Crystal record: RbGeAs (P3m1)

This crystal was modelled from KGeAs (P3m1) by replacing K by Rb.

Method
Structure relaxed by r2SCAN in the program VASP. Also run on that structure: the hybrid HSE06 (VASP). Relaxed separately: PBEsol (Quantum ESPRESSO) and the machine-learned potential PET-OMat-S.

Computing times, on virtual CPUs of a shared Intel Xeon server
Method | k-points | One run
r2SCAN (VASP) | 8×8×4 | not given
PBEsol (Quantum ESPRESSO) | 8×8×4 | 67 s on 1 CPU
r2SCAN+D3(BJ) (GPAW) | 8×8×4 | not given
SCAN+rVV10 (VASP) | 8×8×4 | not given
HSE06 (VASP) | 5×5×3 | not given
sX-LDA (VASP) | 5×5×3 | not given
PET-OMat-S | n/a | 1.1 s on 1 CPU
One run is the wall time to compute the 3-atom cell from scratch, at fixed geometry with those k-points, plus any analysis of its bands, orbitals and charges, which differs between methods.

Structure
The crystal is trigonal (P3m1). Its primitive cell in extended XYZ format, in Å:
3
Lattice="3.95 0 0 -1.975 3.4208 0 0 0 6.466" pbc="T T T"
Rb 0 0 0.01
Ge 0 2.281 2.728
As 1.975 1.14 3.904

Properties
Property | Method and value
Band gap (eV) | r2SCAN gives 0.34, HSE06 gives 0.48, PBEsol gives 0.27
Formation energy (eV/atom) | r2SCAN gives −0.360, PBEsol gives −0.277, PET-OMat-S gives −0.273
Volume per atom (Å³) | r2SCAN gives 29.12, PBEsol gives 28.39, PET-OMat-S gives 30.26
Bulk modulus (GPa) | PBEsol gives 33, PET-OMat-S gives 30
Harmonic-mean electron mass (m_e) | r2SCAN gives 0.209
Harmonic-mean hole mass (m_e) | r2SCAN gives 0.25
Shear modulus (GPa) | PBEsol gives 19, PET-OMat-S gives 16
Debye temperature from elasticity (K) | PBEsol gives 223, PET-OMat-S gives 207
Highest TO phonon at Γ (cm⁻¹) | PBEsol gives 251, PET-OMat-S gives 233

In r2SCAN the gap is indirect.

Stability
At 0 K, r2SCAN finds no imaginary vibration at the zone centre.